Relaxed structures: Cu3Nb2O8

In Cu3Nb2O8, one Nb atom in 4 was replaced by Zn or Ga. All runs used one cell of 26 atoms, in which the atoms and the lattice relaxed.

Cu3Nb2O8 (P-1), spin-polarized, not the ground state, relaxed in HSE12s:
{"group": "P-1", "cell": {"a": 5.167, "b": 5.438, "c": 6.028, "alpha": 73.0, "beta": 82.88, "gamma": 66.34}, "sites": [["Cu", "1a", 0, 0, 0], ["Cu", "2i", 0.4571, 0.076, 0.2353], ["Nb", "2i", 0.2223, 0.5384, 0.6529], ["O", "2i", 0.1673, 0.3127, 0.4019], ["O", "2i", 0.2411, 0.2012, 0.8963], ["O", "2i", 0.2632, 0.7412, 0.8306], ["O", "2i", 0.3641, 0.7364, 0.3725]]}

Zn substituting for Nb in Cu3Nb2O8 (P-1), 1 in 4, spin-polarized, not the ground state, relaxed in HSE06:
26
Lattice="-3.1497 4.9302 -0.1251 -1.0922 -3.435 5.7786 6.345 1.3679 5.97" pbc="T T T"
Cu 0.033 0.027 0.084
O -0.611 1.543 0.933
Nb 0.293 2.813 2.039
O -1.387 4.202 2.072
O 0.959 4.217 3.413
O -0.974 -0.745 3.536
O -0.825 2.17 3.52
Nb -2.373 3.511 3.509
Cu 3.357 0.736 4.335
Cu -1.881 0.721 4.389
O 1.714 -0.001 4.798
O 2.658 2.173 5.201
O -2.685 2.35 5.157
Cu 1.115 1.436 5.755
O -0.442 0.661 6.257
O 4.876 0.569 6.602
O 0.541 2.913 6.678
Cu -1.362 2.205 6.944
Cu 3.938 2.094 7.306
O 0.831 -1.372 7.941
Nb 4.322 -0.75 8.109
O 2.965 0.583 8.19
O 3.067 3.567 8.206
O 3.654 -1.697 9.571
Zn 1.697 0.459 9.758
O 2.808 1.405 10.992

Zn substituting for Nb in Cu3Nb2O8 (P-1), 1 in 4, spin-polarized, not the ground state, relaxed in PBEsol (doubtful):
26
Lattice="-3.1021 4.8839 -0.0835 -1.1658 -3.4134 5.7196 6.2676 1.414 5.8456" pbc="T T T"
Cu 0.004 0.022 0.072
O -0.662 1.509 0.954
Nb 0.303 2.799 2.029
O -1.396 4.167 2.004
O 0.978 4.173 3.38
O -1.031 -0.697 3.498
Nb -2.344 3.551 3.523
O -0.83 2.168 3.559
Cu -1.922 0.757 4.302
Cu 3.353 0.765 4.286
O 1.675 0.022 4.708
O -2.71 2.295 5.135
O 2.646 2.239 5.173
Cu 1.061 1.468 5.69
O -0.504 0.629 6.185
O 4.735 0.608 6.429
O 0.394 2.937 6.597
Cu -1.404 2.148 6.939
Cu 3.817 2.125 7.16
O 0.774 -1.394 7.875
Nb 4.213 -0.717 7.975
O 2.838 0.653 8.038
O 3.004 3.603 8.059
O 3.596 -1.634 9.475
Zn 1.638 0.444 9.644
O 2.769 1.419 10.835

Zn substituting for Nb in Cu3Nb2O8 (P-1), 1 in 4, spin-polarized, not the ground state, relaxed in r2SCAN:
26
Lattice="-3.1166 4.9083 -0.0672 -1.1662 -3.4086 5.696 6.2834 1.4319 5.836" pbc="T T T"
Cu 0.012 0.02 0.069
O -0.639 1.529 0.936
Nb 0.291 2.807 2.039
O -1.392 4.198 2.034
O 0.972 4.233 3.381
O -1.021 -0.707 3.486
O -0.824 2.18 3.546
Nb -2.368 3.55 3.525
Cu 3.345 0.78 4.275
Cu -1.918 0.738 4.351
O 1.686 0.029 4.721
O -2.726 2.348 5.144
O 2.637 2.239 5.16
Cu 1.064 1.475 5.683
O -0.512 0.671 6.151
O 4.759 0.634 6.419
O 0.433 2.952 6.589
Cu -1.412 2.207 6.9
Cu 3.831 2.167 7.135
O 0.776 -1.352 7.858
Nb 4.222 -0.687 7.943
O 2.845 0.668 8.015
O 3.003 3.631 8.061
O 3.579 -1.61 9.446
Zn 1.632 0.49 9.614
O 2.735 1.455 10.83

Zn substituting for Nb in Cu3Nb2O8 (P-1), 1 in 4, spin-polarized, not the ground state, relaxed in HSE12s:
26
Lattice="-3.1238 4.9009 -0.0958 -1.1143 -3.4019 5.7084 6.2917 1.3923 5.8854" pbc="T T T"
Cu 0.033 0.02 0.078
O -0.597 1.531 0.925
Nb 0.286 2.804 2.026
O -1.387 4.178 2.06
O 0.936 4.227 3.381
O -0.986 -0.734 3.488
O -0.818 2.165 3.505
Nb -2.363 3.499 3.498
Cu 3.326 0.755 4.29
Cu -1.876 0.712 4.372
O 1.692 0.018 4.745
O -2.684 2.351 5.134
O 2.632 2.173 5.167
Cu 1.094 1.444 5.7
O -0.46 0.678 6.185
O 4.826 0.598 6.494
O 0.528 2.913 6.615
Cu -1.379 2.233 6.87
Cu 3.879 2.135 7.174
O 0.803 -1.333 7.883
Nb 4.261 -0.7 7.996
O 2.909 0.619 8.068
O 3.029 3.579 8.122
O 3.586 -1.642 9.456
Zn 1.652 0.476 9.636
O 2.746 1.443 10.857

Ga substituting for Nb in Cu3Nb2O8 (P-1), 1 in 4, spin-polarized, not the ground state, relaxed in HSE06:
26
Lattice="-3.1011 4.954 -0.0393 -1.1352 -3.3899 5.7717 6.2209 1.4614 5.9589" pbc="T T T"
Cu -0.034 0.025 0.054
O -0.628 1.52 0.948
Nb 0.237 2.824 2.028
O -1.394 4.236 2.123
O 1.024 4.278 3.516
O -0.956 -0.681 3.572
O -0.824 2.229 3.588
Nb -2.301 3.656 3.674
Cu 3.35 0.816 4.305
Cu -1.889 0.77 4.445
O 1.732 0.014 4.754
O 2.642 2.324 5.037
O -2.724 2.373 5.217
Cu 1.032 1.576 5.729
O -0.536 0.719 6.348
O 4.676 0.696 6.612
O 0.41 3.091 6.796
Cu -1.409 2.281 7.055
Cu 3.788 2.199 7.397
O 0.74 -1.295 7.971
Nb 4.236 -0.695 8.074
O 2.96 3.704 8.235
O 2.804 0.687 8.308
O 3.637 -1.61 9.608
Ga 1.644 0.522 9.769
O 2.59 1.557 10.975

Ga substituting for Nb in Cu3Nb2O8 (P-1), 1 in 4, spin-polarized, not the ground state, relaxed in PBEsol:
26
Lattice="-3.0954 4.9376 -0.0308 -1.1814 -3.3991 5.6883 6.1848 1.4509 5.8072" pbc="T T T"
O -0.676 1.512 0.954
Nb 0.242 2.816 2.015
O -1.386 4.216 2.056
O 1.02 4.223 3.441
O -1.007 -0.673 3.492
O -0.833 2.221 3.584
Nb -2.328 3.643 3.618
Cu 3.348 0.794 4.25
Cu -1.93 0.781 4.317
O 1.671 0.041 4.701
O 2.611 2.32 5.03
O -2.745 2.349 5.152
Cu 0.988 1.561 5.632
Cu 6.138 1.48 5.848
O -0.566 0.692 6.203
O 4.591 0.681 6.414
O 0.331 3.039 6.61
Cu -1.448 2.233 6.962
Cu 3.708 2.179 7.201
O 0.718 -1.335 7.855
Nb 4.176 -0.703 7.897
O 2.928 3.689 8.038
O 2.717 0.67 8.071
O 3.579 -1.584 9.436
Ga 1.602 0.461 9.583
O 2.587 1.514 10.756

Ga substituting for Nb in Cu3Nb2O8 (P-1), 1 in 4, spin-polarized, not the ground state, relaxed in r2SCAN:
26
Lattice="-3.0819 4.9483 -0.006 -1.1906 -3.3869 5.6895 6.1799 1.4972 5.8281" pbc="T T T"
Cu -0.041 0.023 0.044
O -0.657 1.516 0.943
Nb 0.239 2.818 2.015
O -1.397 4.238 2.08
O -1.002 -0.663 3.507
O 1.021 4.285 3.472
O -0.82 2.237 3.596
Nb -2.312 3.674 3.654
Cu 3.339 0.84 4.249
Cu -1.923 0.787 4.37
O 1.7 0.05 4.699
O 2.624 2.36 5.012
O -2.746 2.377 5.186
Cu 0.991 1.601 5.647
O -0.57 0.719 6.239
O 4.597 0.725 6.438
O 0.331 3.099 6.665
Cu -1.446 2.271 6.979
Cu 3.703 2.233 7.219
O 0.704 -1.308 7.882
Nb 4.16 -0.66 7.909
O 2.708 0.721 8.12
O 2.918 3.736 8.085
O 3.577 -1.563 9.467
Ga 1.589 0.538 9.617
O 2.555 1.577 10.802

Ga substituting for Nb in Cu3Nb2O8 (P-1), 1 in 4, spin-polarized, not the ground state, relaxed in HSE12s:
26
Lattice="-3.0783 4.9244 -0.0095 -1.163 -3.358 5.6997 6.1628 1.4801 5.8623" pbc="T T T"
Cu -0.033 0.018 0.048
O -0.614 1.505 0.94
Nb 0.228 2.815 2.012
O -1.396 4.212 2.11
O -0.97 -0.671 3.52
O 1.006 4.283 3.477
O -0.822 2.223 3.569
Nb -2.297 3.637 3.657
Cu 3.32 0.831 4.26
Cu -1.893 0.757 4.427
O 1.712 0.025 4.695
O 2.619 2.326 5.002
O -2.734 2.371 5.189
Cu 0.997 1.582 5.662
O -0.576 0.728 6.264
O 4.622 0.716 6.491
O 0.376 3.096 6.723
Cu -1.441 2.304 6.976
Cu 3.721 2.232 7.246
O 0.706 -1.257 7.908
Nb 4.169 -0.649 7.955
O 2.911 3.71 8.137
O 2.742 0.721 8.184
O 3.562 -1.556 9.484
Ga 1.589 0.536 9.641
O 2.517 1.586 10.828
